Relaxed structures: ScN

The outermost plane of Sc on both faces of a (001) film of ScN was replaced by Al, Y or In. The film has 8 atoms in its cell. They relaxed, at the in-plane lattice that an earlier step gave it.

A (001) film of ScN, about 9 Å thick, relaxed in PBE:
8
Lattice="3.1864 0 0 0 3.1864 0 0 0 19.7772" pbc="T T F"
N 0 0 6.555
Sc 1.593 1.593 6.567
N 1.593 1.593 8.749
Sc 0 0 8.757
N 0 0 11.028
Sc 1.593 1.593 11.02
Sc 0 0 13.21
N 1.593 1.593 13.222

A (001) film of ScN, about 9 Å thick, with Al for the outermost Sc, relaxed in PBE:
8
Lattice="3.1864 0 0 0 3.1864 0 0 0 19.6597" pbc="T T F"
N 0 0 6.539
Al 1.593 1.593 6.677
Sc 0 0 8.682
N 1.593 1.593 8.667
N 0 0 10.993
Sc 1.593 1.593 10.978
Al 0 0 12.983
N 1.593 1.593 13.121

A (001) film of ScN, about 9 Å thick, with Y for the outermost Sc, relaxed in PBE:
8
Lattice="3.1864 0 0 0 3.1864 0 0 0 19.6597" pbc="T T F"
Y 1.593 1.593 6.332
N 0 0 6.452
Sc 0 0 8.71
N 1.593 1.593 8.704
Sc 1.593 1.593 10.95
N 0 0 10.956
N 1.593 1.593 13.208
Y 0 0 13.328

A (001) film of ScN, about 9 Å thick, with In for the outermost Sc, relaxed in PBE:
8
Lattice="3.1864 0 0 0 3.1864 0 0 0 19.6597" pbc="T T F"
In 1.593 1.593 6.335
N 0 0 6.36
Sc 0 0 8.69
N 1.593 1.593 8.729
N 0 0 10.931
Sc 1.593 1.593 10.97
In 0 0 13.325
N 1.593 1.593 13.3
